Relaxed structures: HfTiSO

One point defect at a time was put into HfTiSO: O vacancy; S vacancy; Ti-on-Hf antisite. The perfect cell has 36 atoms. Its lattice was held, and the atoms relaxed.

A neutral O vacancy in HfTiSO (P3m1), 36-atom cell, spin-polarized, relaxed in PBEsol (VASP):
{"group": "R3m", "cell": {"a": 9.27, "c": 18.837}, "sites": [["Hf", "9b", 0.221, 0.1105, 0.91], ["Hf", "9b", 0.2213, 0.4427, 0.9089], ["Hf", "9b", 0.222, 0.4441, 0.2425], ["O", "3a", 0, 0, 0.497], ["O", "3a", 0, 0, 0.8307], ["O", "18c", 0.0051, 0.3359, 0.4971], ["S", "3a", 0, 0, 0.0082], ["S", "3a", 0, 0, 0.3375], ["S", "3a", 0, 0, 0.671], ["S", "18c", 0.0003, 0.3344, 0.0043], ["Ti", "9b", 0.2186, 0.4373, 0.7549], ["Ti", "9b", 0.2217, 0.1109, 0.4222], ["Ti", "9b", 0.222, 0.444, 0.4225]]}

A neutral S vacancy in HfTiSO (P3m1), 36-atom cell, relaxed in PBEsol (VASP):
{"group": "R3m", "cell": {"a": 9.27, "c": 18.837}, "sites": [["Hf", "9b", 0.2167, 0.1084, 0.9094], ["Hf", "9b", 0.2215, 0.4429, 0.2436], ["Hf", "9b", 0.222, 0.444, 0.9094], ["O", "3a", 0, 0, 0.1624], ["O", "3a", 0, 0, 0.4985], ["O", "3a", 0, 0, 0.8281], ["O", "18c", 0.0003, 0.3342, 0.8305], ["S", "3a", 0, 0, 0.3384], ["S", "3a", 0, 0, 0.6714], ["S", "18c", 0.0054, 0.3385, 0.6716], ["Ti", "9b", 0.2133, 0.1066, 0.089], ["Ti", "9b", 0.2209, 0.4418, 0.4211], ["Ti", "9b", 0.2216, 0.4432, 0.089]]}

A neutral Ti-on-Hf antisite in HfTiSO (P3m1), 36-atom cell, relaxed in PBEsol (VASP):
{"group": "R3m", "cell": {"a": 9.27, "c": 18.837}, "sites": [["Hf", "3a", 0, 0, 0.4651], ["Hf", "3a", 0, 0, 0.7983], ["Hf", "18c", 0.0004, 0.3315, 0.1316], ["O", "9b", 0.1101, 0.5551, 0.3859], ["O", "9b", 0.1105, 0.5552, 0.7205], ["O", "9b", 0.1111, 0.2222, 0.3862], ["S", "9b", 0.1096, 0.2191, 0.2259], ["S", "9b", 0.1105, 0.5553, 0.2265], ["S", "9b", 0.1107, 0.2213, 0.8937], ["Ti", "3a", 0, 0, 0.1337], ["Ti", "3a", 0, 0, 0.3109], ["Ti", "3a", 0, 0, 0.6436], ["Ti", "3a", 0, 0, 0.9799], ["Ti", "18c", 0.0006, 0.3339, 0.9771]]}
